Relaxed structures: CsRbAuP

In CsRbAuP, one P atom in 8 (6-fold site) was replaced by S, Ge or Te. All runs used one cell of 32 atoms, in which the atoms and the lattice relaxed.

CsRbAuP (Amm2), relaxed in r2SCAN+D3(BJ):
{"group": "Amm2", "cell": {"a": 6.433, "b": 10.553, "c": 7.609}, "sites": [["Au", "4c", 0.2508, 0, 0.6441], ["Cs", "4d", 0, 0.1729, 0.0022], ["P", "2a", 0, 0, 0.4105], ["P", "2b", 0.5, 0, 0.8786], ["Rb", "4e", 0.5, 0.1697, 0.2967]]}

S substituting for P (6-fold site) in CsRbAuP (Amm2), 1 in 8, relaxed in r2SCAN:
{"group": "Amm2", "cell": {"a": 10.61, "b": 12.847, "c": 15.442}, "sites": [["Au", "4d", 0, 0.1204, 0.1769], ["Au", "4d", 0, 0.1257, 0.6795], ["Au", "4e", 0.5, 0.1247, 0.4265], ["Au", "4e", 0.5, 0.1255, 0.9273], ["Cs", "4c", 0.174, 0, 0.4994], ["Cs", "4c", 0.1742, 0, 0.9952], ["Cs", "4c", 0.3234, 0, 0.2476], ["Cs", "4c", 0.3279, 0, 0.7471], ["P", "2a", 0, 0, 0.7948], ["P", "2b", 0.5, 0, 0.0435], ["P", "2b", 0.5, 0, 0.543], ["P", "4d", 0, 0.2459, 0.0667], ["P", "4e", 0.5, 0.2497, 0.3107], ["Rb", "8f", 0.1723, 0.2461, 0.8523], ["Rb", "8f", 0.3332, 0.2495, 0.101], ["S", "2a", 0, 0, 0.3018]]}

S substituting for P (6-fold site) in CsRbAuP (Amm2), 1 in 8, relaxed in PBEsol:
{"group": "Amm2", "cell": {"a": 10.461, "b": 12.542, "c": 15.314}, "sites": [["Au", "4d", 0, 0.1202, 0.177], ["Au", "4d", 0, 0.1245, 0.6793], ["Au", "4e", 0.5, 0.1242, 0.4261], ["Au", "4e", 0.5, 0.125, 0.9269], ["Cs", "4c", 0.1739, 0, 0.4989], ["Cs", "4c", 0.174, 0, 0.9957], ["Cs", "4c", 0.3237, 0, 0.2472], ["Cs", "4c", 0.3279, 0, 0.7469], ["P", "2a", 0, 0, 0.7978], ["P", "2b", 0.5, 0, 0.0455], ["P", "2b", 0.5, 0, 0.5451], ["P", "4d", 0, 0.2466, 0.0649], ["P", "4e", 0.5, 0.2497, 0.3088], ["Rb", "8f", 0.1729, 0.2461, 0.8525], ["Rb", "8f", 0.3324, 0.2496, 0.1013], ["S", "2a", 0, 0, 0.3026]]}

S substituting for P (6-fold site) in CsRbAuP (Amm2), 1 in 8, relaxed in r2SCAN+D3(BJ):
{"group": "Amm2", "cell": {"a": 10.503, "b": 12.603, "c": 15.382}, "sites": [["Au", "4d", 0, 0.1198, 0.176], ["Au", "4d", 0, 0.1255, 0.6795], ["Au", "4e", 0.5, 0.1247, 0.4264], ["Au", "4e", 0.5, 0.1257, 0.9273], ["Cs", "4c", 0.1745, 0, 0.4989], ["Cs", "4c", 0.175, 0, 0.9945], ["Cs", "4c", 0.3228, 0, 0.2469], ["Cs", "4c", 0.3272, 0, 0.7467], ["P", "2a", 0, 0, 0.797], ["P", "2b", 0.5, 0, 0.0454], ["P", "2b", 0.5, 0, 0.5449], ["P", "4d", 0, 0.2464, 0.0646], ["P", "4e", 0.5, 0.2496, 0.3086], ["Rb", "8f", 0.1721, 0.2472, 0.8531], ["Rb", "8f", 0.3326, 0.2496, 0.1019], ["S", "2a", 0, 0, 0.3038]]}

Ge substituting for P (6-fold site) in CsRbAuP (Amm2), 1 in 8, spin-polarized, relaxed in r2SCAN:
{"group": "Amm2", "cell": {"a": 10.667, "b": 13.297, "c": 15.266}, "sites": [["Au", "4d", 0, 0.123, 0.6791], ["Au", "4d", 0, 0.1337, 0.1726], ["Au", "4e", 0.5, 0.1248, 0.4287], ["Au", "4e", 0.5, 0.1259, 0.929], ["Cs", "4c", 0.1718, 0, 0.0019], ["Cs", "4c", 0.1727, 0, 0.5017], ["Cs", "4c", 0.3279, 0, 0.7512], ["Cs", "4c", 0.3287, 0, 0.2498], ["Ge", "2a", 0, 0, 0.2874], ["P", "2a", 0, 0, 0.7944], ["P", "2b", 0.5, 0, 0.0421], ["P", "2b", 0.5, 0, 0.5426], ["P", "4d", 0, 0.2409, 0.5595], ["P", "4e", 0.5, 0.2496, 0.315], ["Rb", "8f", 0.1689, 0.2477, 0.8511], ["Rb", "8f", 0.33, 0.2484, 0.6005]]}

Ge substituting for P (6-fold site) in CsRbAuP (Amm2), 1 in 8, spin-polarized, relaxed in PBEsol:
{"group": "Amm2", "cell": {"a": 10.518, "b": 12.975, "c": 15.163}, "sites": [["Au", "4d", 0, 0.1219, 0.6788], ["Au", "4d", 0, 0.1341, 0.1723], ["Au", "4e", 0.5, 0.1242, 0.4284], ["Au", "4e", 0.5, 0.1255, 0.9289], ["Cs", "4c", 0.1717, 0, 0.0019], ["Cs", "4c", 0.1727, 0, 0.5007], ["Cs", "4c", 0.3279, 0, 0.751], ["Cs", "4c", 0.3288, 0, 0.2491], ["Ge", "2a", 0, 0, 0.289], ["P", "2a", 0, 0, 0.797], ["P", "2b", 0.5, 0, 0.0443], ["P", "2b", 0.5, 0, 0.545], ["P", "4d", 0, 0.2398, 0.5576], ["P", "4e", 0.5, 0.2495, 0.3133], ["Rb", "8f", 0.1698, 0.2477, 0.8516], ["Rb", "8f", 0.3291, 0.2482, 0.6011]]}

Ge substituting for P (6-fold site) in CsRbAuP (Amm2), 1 in 8, spin-polarized, relaxed in r2SCAN+D3(BJ):
{"group": "Amm2", "cell": {"a": 10.56, "b": 12.997, "c": 15.246}, "sites": [["Au", "4d", 0, 0.1236, 0.6785], ["Au", "4d", 0, 0.1333, 0.1735], ["Au", "4e", 0.5, 0.125, 0.4283], ["Au", "4e", 0.5, 0.1257, 0.9288], ["Cs", "4c", 0.1722, 0, 0.0011], ["Cs", "4c", 0.1733, 0, 0.5009], ["Cs", "4c", 0.3273, 0, 0.7499], ["Cs", "4c", 0.3277, 0, 0.249], ["Ge", "2a", 0, 0, 0.2908], ["P", "2a", 0, 0, 0.7957], ["P", "2b", 0.5, 0, 0.0444], ["P", "2b", 0.5, 0, 0.5445], ["P", "4d", 0, 0.242, 0.5572], ["P", "4e", 0.5, 0.2499, 0.3125], ["Rb", "8f", 0.1695, 0.2471, 0.8522], ["Rb", "8f", 0.3299, 0.2487, 0.6016]]}

Te substituting for P (6-fold site) in CsRbAuP (Amm2), 1 in 8, relaxed in r2SCAN:
{"group": "Amm2", "cell": {"a": 10.751, "b": 13.132, "c": 15.425}, "sites": [["Au", "4d", 0, 0.1201, 0.6807], ["Au", "4d", 0, 0.1462, 0.1694], ["Au", "4e", 0.5, 0.1243, 0.4283], ["Au", "4e", 0.5, 0.1262, 0.9281], ["Cs", "4c", 0.1732, 0, 0.0012], ["Cs", "4c", 0.1765, 0, 0.5036], ["Cs", "4c", 0.3287, 0, 0.7504], ["Cs", "4c", 0.3339, 0, 0.2482], ["P", "2a", 0, 0, 0.798], ["P", "2b", 0.5, 0, 0.0414], ["P", "2b", 0.5, 0, 0.5436], ["P", "4d", 0, 0.2355, 0.557], ["P", "4e", 0.5, 0.2487, 0.3137], ["Rb", "8f", 0.1742, 0.2434, 0.8531], ["Rb", "8f", 0.3327, 0.2478, 0.6004], ["Te", "2a", 0, 0, 0.2913]]}

Te substituting for P (6-fold site) in CsRbAuP (Amm2), 1 in 8, relaxed in PBEsol:
{"group": "Amm2", "cell": {"a": 10.59, "b": 12.812, "c": 15.313}, "sites": [["Au", "4d", 0, 0.1188, 0.6805], ["Au", "4d", 0, 0.1464, 0.1697], ["Au", "4e", 0.5, 0.1234, 0.4279], ["Au", "4e", 0.5, 0.1259, 0.9277], ["Cs", "4c", 0.173, 0, 0.001], ["Cs", "4c", 0.1766, 0, 0.5027], ["Cs", "4c", 0.3286, 0, 0.75], ["Cs", "4c", 0.3338, 0, 0.2475], ["P", "2a", 0, 0, 0.8008], ["P", "2b", 0.5, 0, 0.0433], ["P", "2b", 0.5, 0, 0.5459], ["P", "4d", 0, 0.2345, 0.5556], ["P", "4e", 0.5, 0.2484, 0.3118], ["Rb", "8f", 0.1749, 0.2436, 0.8536], ["Rb", "8f", 0.3319, 0.2478, 0.6009], ["Te", "2a", 0, 0, 0.2928]]}

Te substituting for P (6-fold site) in CsRbAuP (Amm2), 1 in 8, relaxed in r2SCAN+D3(BJ):
{"group": "Amm2", "cell": {"a": 10.629, "b": 12.827, "c": 15.42}, "sites": [["Au", "4d", 0, 0.1211, 0.6804], ["Au", "4d", 0, 0.1434, 0.1706], ["Au", "4e", 0.5, 0.1241, 0.4278], ["Au", "4e", 0.5, 0.1263, 0.9274], ["Cs", "4c", 0.1735, 0, 0.9994], ["Cs", "4c", 0.1775, 0, 0.5038], ["Cs", "4c", 0.328, 0, 0.7491], ["Cs", "4c", 0.3326, 0, 0.2464], ["P", "2a", 0, 0, 0.7988], ["P", "2b", 0.5, 0, 0.0428], ["P", "2b", 0.5, 0, 0.5454], ["P", "4d", 0, 0.2382, 0.5562], ["P", "4e", 0.5, 0.2485, 0.3109], ["Rb", "8f", 0.1749, 0.2436, 0.8542], ["Rb", "8f", 0.3323, 0.2484, 0.6014], ["Te", "2a", 0, 0, 0.2965]]}
